Relaxed structures: ScIn2N3

In ScIn2N3, one In atom in 12 (site 2 of 2) was replaced by Mg or Pb. All runs used one cell of 36 atoms, in which the atoms and the lattice relaxed.

ScIn2N3 (Cc), relaxed in r2SCAN:
{"group": "Cc", "cell": {"a": 10.603, "b": 6.126, "c": 6.644, "beta": 122.48}, "sites": [["In", "4a", 0.2511, 0.0834, 0.9998], ["In", "4a", 0.4173, 0.4136, 0.5025], ["N", "4a", 0.1213, 0.089, 0.612], ["N", "4a", 0.2844, 0.4204, 0.114], ["N", "4a", 0.4625, 0.0788, 0.6276], ["Sc", "4a", 0.0835, 0.4169, 0.504]]}

ScIn2N3 (Cc), relaxed in PBEsol:
{"group": "Cc", "cell": {"a": 10.563, "b": 6.104, "c": 6.622, "beta": 122.51}, "sites": [["In", "4a", 0.2511, 0.0837, 0.9996], ["In", "4a", 0.4173, 0.4132, 0.5027], ["N", "4a", 0.1213, 0.0895, 0.6115], ["N", "4a", 0.2841, 0.4209, 0.1139], ["N", "4a", 0.463, 0.0784, 0.6283], ["Sc", "4a", 0.0833, 0.4168, 0.5039]]}

ScIn2N3 (Cc), relaxed in r2SCAN+rVV10:
{"group": "Cc", "cell": {"a": 10.582, "b": 6.113, "c": 6.623, "beta": 122.54}, "sites": [["In", "4a", 0.0827, 0.0865, 0.9973], ["In", "4a", 0.2489, 0.4166, 0.5001], ["N", "4a", 0.0376, 0.4212, 0.8723], ["N", "4a", 0.2156, 0.0796, 0.3864], ["N", "4a", 0.3788, 0.4112, 0.8884], ["Sc", "4a", 0.4164, 0.0832, 0.9955]]}

ScIn2N3 (Cc), relaxed in HSE06:
{"group": "Cc", "cell": {"a": 10.577, "b": 6.11, "c": 6.629, "beta": 122.48}, "sites": [["In", "4a", 0.0828, 0.0862, 0.9977], ["In", "4a", 0.249, 0.4166, 0.5], ["N", "4a", 0.0378, 0.4209, 0.8727], ["N", "4a", 0.2154, 0.0798, 0.386], ["N", "4a", 0.3786, 0.4114, 0.8875], ["Sc", "4a", 0.4165, 0.0833, 0.9961]]}

ScIn2N3 (Cc), relaxed in HISS:
{"group": "Cc", "cell": {"a": 10.523, "b": 6.078, "c": 6.592, "beta": 122.51}, "sites": [["In", "4a", 0.0829, 0.086, 0.9982], ["In", "4a", 0.2491, 0.4169, 0.4998], ["N", "4a", 0.0389, 0.4199, 0.8737], ["N", "4a", 0.2145, 0.0805, 0.3862], ["N", "4a", 0.3784, 0.4131, 0.8866], ["Sc", "4a", 0.4163, 0.0836, 0.9955]]}

Mg substituting for In (site 2 of 2) in ScIn2N3 (Cc), 1 in 12, spin-polarized, relaxed in r2SCAN:
36
Lattice="-3.5282 -0.0015 5.5216 7.0927 -0.0016 5.5454 5.3103 9.2134 0.0095" pbc="T T T"
In 2.672 2.51 2.738
Sc 4.417 5.626 2.807
In 6.208 8.724 2.782
N -0.869 0.539 3.426
N 0.871 3.553 3.35
N 4.426 3.604 3.379
N 6.168 6.634 3.373
N 2.693 0.486 3.472
N 2.693 6.627 3.469
In 0.884 3.59 5.545
Mg -0.848 0.501 5.553
Sc 2.629 0.509 5.578
In 6.237 0.524 5.58
In 4.453 3.576 5.552
Sc 7.963 3.569 5.599
Sc 2.661 6.677 5.58
In 6.207 6.723 5.566
In 9.762 6.659 5.569
N -0.914 2.547 6.082
N 2.666 2.536 6.15
N 7.975 5.603 6.149
N 4.412 5.652 6.14
N 2.705 8.687 6.131
N 0.93 5.651 6.225
N 9.712 8.731 6.169
N 6.216 8.755 6.238
N 6.225 2.575 6.264
In 2.685 2.554 8.314
In 4.447 5.6 8.325
In 8.001 5.632 8.317
Sc 6.192 8.697 8.313
Sc 6.192 2.53 8.381
In 9.784 8.69 8.365
N 2.636 0.481 8.908
N 6.217 6.677 8.92
N 4.463 3.554 9.012

Mg substituting for In (site 2 of 2) in ScIn2N3 (Cc), 1 in 12, spin-polarized, relaxed in PBEsol:
36
Lattice="-3.5166 -0.0019 5.5005 7.0656 -0.0026 5.5219 5.2905 9.1846 0.0072" pbc="T T T"
In 2.66 2.5 2.723
Sc 4.398 5.607 2.795
In 6.184 8.694 2.77
N 0.864 3.54 3.334
N -0.866 0.54 3.41
N 4.409 3.594 3.362
N 6.142 6.609 3.357
N 2.685 0.481 3.459
N 2.685 6.604 3.458
Mg -0.847 0.501 5.536
In 0.878 3.581 5.52
In 4.436 3.565 5.528
In 9.728 6.641 5.543
In 6.184 6.702 5.546
Sc 2.619 0.508 5.554
In 6.211 0.524 5.557
Sc 7.93 3.557 5.576
Sc 2.646 6.655 5.558
N -0.917 2.544 6.054
N 2.655 2.525 6.121
N 4.391 5.636 6.113
N 7.947 5.583 6.116
N 2.689 8.654 6.106
N 9.671 8.707 6.139
N 6.202 2.569 6.244
N 0.927 5.635 6.203
N 6.197 8.729 6.214
In 2.674 2.542 8.28
Sc 6.168 2.522 8.349
In 4.43 5.578 8.293
In 7.974 5.611 8.279
Sc 6.169 8.668 8.279
In 9.746 8.66 8.327
N 2.622 0.476 8.872
N 6.196 6.657 8.877
N 4.446 3.539 8.979

Mg substituting for In (site 2 of 2) in ScIn2N3 (Cc), 1 in 12, spin-polarized, relaxed in r2SCAN+rVV10:
36
Lattice="-3.5235 0.0002 5.4972 7.0802 0.0002 5.519 5.3018 9.1967 0.0113" pbc="T T T"
In 2.667 2.506 2.724
Sc 4.408 5.616 2.801
In 6.198 8.711 2.77
N 0.87 3.548 3.33
N -0.867 0.535 3.411
N 4.418 3.596 3.362
N 6.16 6.622 3.353
N 2.687 0.487 3.46
N 2.687 6.616 3.454
Mg -0.849 0.503 5.526
In 0.882 3.587 5.52
In 4.445 3.569 5.528
In 9.746 6.649 5.545
In 6.196 6.715 5.543
Sc 2.622 0.511 5.558
In 6.228 0.525 5.555
Sc 7.948 3.564 5.581
Sc 2.654 6.667 5.562
N -0.913 2.543 6.049
N 2.66 2.535 6.12
N 4.405 5.642 6.108
N 7.961 5.598 6.116
N 2.702 8.675 6.1
N 9.697 8.718 6.137
N 6.212 2.571 6.238
N 0.926 5.642 6.199
N 6.2 8.742 6.21
In 2.679 2.553 8.28
In 4.44 5.59 8.29
In 7.988 5.626 8.28
Sc 6.178 8.685 8.282
In 9.769 8.676 8.33
Sc 6.18 2.527 8.352
N 2.631 0.482 8.862
N 6.206 6.666 8.876
N 4.453 3.551 8.973

Mg substituting for In (site 2 of 2) in ScIn2N3 (Cc), 1 in 12, spin-polarized, relaxed in HISS (doubtful):
36
Lattice="-3.5076 -0.0034 5.4887 7.0433 -0.004 5.5072 5.2749 9.1412 0.0033" pbc="T T T"
In 2.67 2.493 2.748
Sc 4.389 5.585 2.791
In 6.175 8.644 2.786
N 0.87 3.516 3.332
N 6.138 6.587 3.35
N -0.879 0.505 3.389
N 2.67 0.486 3.44
N 4.405 3.568 3.352
N 2.658 6.57 3.448
Mg -0.831 0.495 5.546
Sc 2.621 0.498 5.549
In 6.162 0.525 5.524
In 0.9 3.566 5.525
In 4.418 3.554 5.504
Sc 7.899 3.551 5.545
Sc 2.64 6.617 5.546
In 9.69 6.599 5.516
In 6.162 6.653 5.522
N -0.896 2.545 6.054
N 2.655 2.522 6.105
N 4.383 5.603 6.1
N 7.919 5.563 6.11
N 2.661 8.648 6.097
N 9.654 8.642 6.133
N 6.171 2.558 6.212
N 0.914 5.6 6.178
N 6.179 8.669 6.189
In 2.666 2.529 8.248
Sc 6.136 2.511 8.306
In 4.415 5.561 8.255
In 7.937 5.589 8.251
Sc 6.159 8.619 8.258
In 9.684 8.605 8.289
N 2.621 0.486 8.859
N 4.426 3.531 8.939
N 6.174 6.606 8.861

Pb substituting for In (site 2 of 2) in ScIn2N3 (Cc), 1 in 12, relaxed in r2SCAN:
36
Lattice="-3.5611 -0.001 5.6544 7.0777 -0.0058 5.6265 5.3152 9.2116 -0.0182" pbc="T T T"
Sc 4.413 5.629 2.828
In 6.217 8.675 2.799
In 2.643 2.547 2.859
N -0.895 0.55 3.342
N 2.686 0.475 3.531
N 0.829 3.556 3.485
N 4.431 3.62 3.451
N 2.682 6.62 3.525
N 6.158 6.62 3.466
Pb -0.89 0.515 5.627
In 4.422 3.588 5.629
Sc 7.943 3.604 5.619
Sc 2.617 6.62 5.639
In 6.193 6.644 5.645
In 9.749 6.638 5.617
Sc 2.65 0.507 5.653
In 6.168 0.538 5.659
In 0.879 3.613 5.663
N 9.681 8.711 6.242
N 2.649 2.517 6.276
N 6.228 2.607 6.325
N -0.948 2.662 6.337
N 7.971 5.586 6.264
N 4.369 5.656 6.282
N 2.58 8.618 6.287
N 0.905 5.659 6.371
N 6.294 8.681 6.394
Sc 6.172 2.583 8.429
In 7.965 5.614 8.44
In 9.695 8.661 8.422
In 2.648 2.553 8.461
In 4.406 5.612 8.464
Sc 6.187 8.686 8.509
N 2.605 0.49 9.13
N 6.191 6.672 9.094
N 4.449 3.551 9.161

Pb substituting for In (site 2 of 2) in ScIn2N3 (Cc), 1 in 12, relaxed in PBEsol:
36
Lattice="-3.5495 -0.0014 5.6354 7.0471 -0.0056 5.6028 5.2946 9.1785 -0.0208" pbc="T T T"
In 2.632 2.535 2.849
Sc 4.392 5.608 2.815
In 6.193 8.642 2.787
N -0.892 0.551 3.342
N 4.414 3.609 3.432
N 6.128 6.593 3.449
N 2.679 0.47 3.522
N 0.821 3.54 3.47
N 2.673 6.592 3.516
Pb -0.89 0.514 5.609
Sc 2.636 0.506 5.631
In 6.141 0.54 5.634
In 0.874 3.601 5.642
In 4.404 3.576 5.604
Sc 7.907 3.591 5.594
Sc 2.603 6.595 5.617
In 6.165 6.623 5.621
In 9.71 6.616 5.589
N 2.638 2.504 6.248
N 7.938 5.565 6.233
N 9.639 8.683 6.217
N -0.95 2.648 6.311
N 6.205 2.601 6.304
N 4.345 5.639 6.256
N 2.573 8.586 6.259
N 0.9 5.64 6.351
N 6.261 8.659 6.366
In 2.636 2.543 8.427
Sc 6.143 2.574 8.396
In 4.385 5.589 8.431
In 7.931 5.592 8.404
In 9.654 8.627 8.39
Sc 6.158 8.656 8.472
N 2.587 0.485 9.094
N 4.43 3.535 9.13
N 6.164 6.653 9.053

Pb substituting for In (site 2 of 2) in ScIn2N3 (Cc), 1 in 12, relaxed in r2SCAN+rVV10:
36
Lattice="-3.5538 -0.001 5.6355 7.0609 -0.0058 5.6063 5.3032 9.1909 -0.0189" pbc="T T T"
Sc 4.402 5.616 2.82
In 6.203 8.655 2.789
In 2.637 2.54 2.85
N -0.893 0.548 3.331
N 4.421 3.61 3.436
N 2.679 0.474 3.52
N 0.827 3.548 3.472
N 2.674 6.605 3.513
N 6.144 6.605 3.452
Pb -0.888 0.514 5.607
Sc 2.642 0.507 5.636
In 6.154 0.539 5.639
In 0.877 3.605 5.644
In 4.412 3.58 5.609
Sc 7.924 3.596 5.6
Sc 2.61 6.605 5.621
In 6.178 6.63 5.626
In 9.726 6.623 5.596
N 7.952 5.575 6.239
N 9.659 8.692 6.218
N 2.643 2.512 6.253
N 6.213 2.602 6.303
N -0.946 2.653 6.314
N 0.901 5.646 6.349
N 4.358 5.644 6.258
N 2.576 8.601 6.262
N 6.275 8.663 6.371
In 2.641 2.547 8.432
Sc 6.157 2.577 8.401
In 4.394 5.599 8.435
In 7.946 5.6 8.41
In 9.672 8.641 8.392
Sc 6.171 8.667 8.482
N 2.599 0.489 9.097
N 4.437 3.543 9.129
N 6.176 6.656 9.059

Pb substituting for In (site 2 of 2) in ScIn2N3 (Cc), 1 in 12, relaxed in HSE06:
36
Lattice="-3.5528 -0.0009 5.6427 7.0581 -0.0046 5.6128 5.3022 9.187 -0.0184" pbc="T T T"
Sc 4.402 5.615 2.82
In 6.2 8.654 2.794
In 2.636 2.541 2.851
N -0.892 0.545 3.357
N 4.419 3.608 3.443
N 2.678 0.476 3.524
N 0.829 3.548 3.476
N 2.673 6.603 3.517
N 6.144 6.604 3.458
Pb -0.891 0.512 5.616
Sc 2.641 0.509 5.641
In 6.151 0.536 5.643
In 0.876 3.601 5.648
In 4.41 3.579 5.615
Sc 7.923 3.594 5.607
Sc 2.611 6.604 5.626
In 6.175 6.628 5.63
In 9.721 6.621 5.602
N 7.948 5.573 6.249
N 9.656 8.688 6.23
N 2.642 2.514 6.264
N -0.942 2.636 6.319
N 6.209 2.599 6.31
N 4.358 5.641 6.268
N 2.585 8.607 6.273
N 0.901 5.643 6.353
N 6.261 8.667 6.372
In 2.639 2.548 8.443
Sc 6.156 2.576 8.411
In 4.393 5.598 8.444
In 7.942 5.601 8.42
In 9.671 8.641 8.402
Sc 6.17 8.665 8.488
N 2.598 0.49 9.109
N 4.435 3.544 9.14
N 6.172 6.654 9.073
